Relaxed structures: In2AlAsSb2

In In2AlAsSb2, a fraction x of the Al atoms was replaced by Ga. Every composition used one cell of 12 atoms with 2 of these sites, and the atoms and the lattice relaxed.

In2AlAsSb2 (F222), relaxed in r2SCAN (VASP):
{"group": "F222", "cell": {"a": 3.179, "b": 7.816, "c": 23.793}, "sites": [["Al", "4d", 0.25, 0.25, 0.75], ["As", "4b", 0, 0, 0.5], ["In", "8h", 0.25, 0.25, 0.0781], ["Sb", "8g", 0, 0, 0.173]]}

In2AlAsSb2 (F222), relaxed in PBEsol (VASP):
{"group": "F222", "cell": {"a": 3.12, "b": 7.788, "c": 23.679}, "sites": [["Al", "4d", 0.25, 0.25, 0.75], ["As", "4b", 0, 0, 0.5], ["In", "8h", 0.25, 0.25, 0.0783], ["Sb", "8g", 0, 0, 0.1724]]}

In4AlGaAs2Sb4 (C222), unstable to distortion according to a learned potential, relaxed in PBEsol (VASP):
{"group": "C222", "cell": {"a": 7.817, "b": 23.625, "c": 3.115}, "sites": [["Al", "2b", 0, 0.5, 0], ["As", "4k", 0.25, 0.25, 0.2406], ["Ga", "2d", 0, 0, 0.5], ["In", "4g", 0, 0.1711, 0], ["In", "4h", 0, 0.3278, 0.5], ["Sb", "8l", 0.2475, 0.4217, 0.7432]]}

In2GaAsSb2 (F222), relaxed in r2SCAN (VASP):
{"group": "F222", "cell": {"a": 3.177, "b": 7.839, "c": 23.739}, "sites": [["As", "4b", 0, 0, 0.5], ["Ga", "4d", 0.25, 0.25, 0.75], ["In", "8h", 0.25, 0.25, 0.0782], ["Sb", "8g", 0, 0, 0.1711]]}

In2GaAsSb2 (F222), relaxed in PBEsol (VASP):
{"group": "F222", "cell": {"a": 3.116, "b": 7.817, "c": 23.604}, "sites": [["As", "4b", 0, 0, 0.5], ["Ga", "4d", 0.25, 0.25, 0.75], ["In", "8h", 0.25, 0.25, 0.0784], ["Sb", "8g", 0, 0, 0.1709]]}
